Magnetic moments of Na3BiFe2O6 (C2/m)

The starting structure is that of Na3Mn2SbO6 (C2/m), with Mn replaced by Fe, and Sb replaced by Bi.

Method
VASP relaxed the atoms and the lattice in PBE+U, with PBE PAW potentials (O, Na_pv, Fe_pv, Bi), a 520 eV cutoff, Gaussian smearing of 0.05 eV, U = 5.3 eV on Fe d and 5×5×4 k-points along the computed cell's own vectors. r2SCAN was run once at that geometry, with no U, from the same starting spins. The spins are collinear and spin–orbit coupling is left out, so no moment has an orbital part. An atom's moment is the part within a sphere round it, so the atoms' moments needn't add up to the cell's. In a test, such moments on V to Ni lay typically 0.2 to 0.4 μB from measured ordered moments. In a test, a search of spin orders like the one below ended with antiparallel spins for three in four known antiferromagnets, and with parallel ones for seven in eight ferromagnets.

Computing times, on virtual CPUs of a shared Intel Xeon server
Method | k-points | Work | Runs | Total CPU time
PBE+U (VASP) | 5×5×4 | 1 cell of 12 atoms, relaxed | 7 | 87 min
r2SCAN (VASP) | 5×5×4 | 1 cell of 12 atoms, fixed geometry | 1 | 24 min
A total includes any relaxation, mostly from another method's geometry, and further runs for band edges, spin states, other properties or references, whose cells and meshes can differ.

The PBE+U formation energy is against the pure elements, each relaxed by the same method but with no U on Fe. It includes the fitted corrections of Wang et al. (2021) that the Materials Project uses: −0.687 eV for each O and −2.256 eV for each Fe. In a test on known compounds, such values lay typically 0.05 eV per atom from measured enthalpies, and over 0.18 in one case of ten. It doesn't show whether the crystal is stable against other compounds.

Structure
The crystal is monoclinic (C2/m). Its 12-atom cell in JSON:
{"lattice_angstrom": [[2.8009, -4.8598, 0.0051], [2.8009, 4.8598, 0.0051], [-1.8832, 0.0, 5.516]], "species": ["O", "O", "O", "O", "O", "O", "Na", "Na", "Na", "Fe", "Fe", "Bi"], "fractional": [[0.7001, 0.7001, 0.2076], [0.2999, 0.2999, 0.7924], [0.9316, 0.5627, 0.796], [0.5627, 0.9316, 0.796], [0.4373, 0.0684, 0.204], [0.0684, 0.4373, 0.204], [0.5, 0.5, 0.5], [0.8303, 0.1697, 0.5], [0.1697, 0.8303, 0.5], [0.3331, 0.6669, 0.0], [0.6669, 0.3331, 0.0], [0.0, 0.0, 0.0]]}

Spin moments in μB, in the same order of atoms:
PBE+U: 0.00 0.00 0.00 0.00 0.00 0.00 0.00 0.00 0.00 4.26 −4.26 0.00
r2SCAN: 0.00 0.00 0.00 0.00 0.00 0.00 0.00 0.00 0.00 4.07 −4.07 0.00

Results
Property | Method and value
Net spin moment of the 12-atom cell | PBE+U gives 0.00 μB, r2SCAN gives 0.00 μB
Formation energy | PBE+U gives −1.729 eV/atom
Volume | PBE+U gives 12.52 Å³ per atom

In PBE+U the state given has antiparallel spins that cancel, and a gap at the computed k-points. Its spins started with sizes of 5 μB on Fe. The crystal was first relaxed from a start with parallel spins, and two other patterns of signs were then tried at that geometry. The lower lay 16 meV per atom of Fe below the first state, so it was relaxed in its turn and is the one given. The first had parallel spins, with a net moment of 10.00 μB for this cell. An order that wasn't tried may lie lower. The relaxation kept the symmetry of the atoms and their starting spins. Any distortions of under 0.02 Å were then averaged out.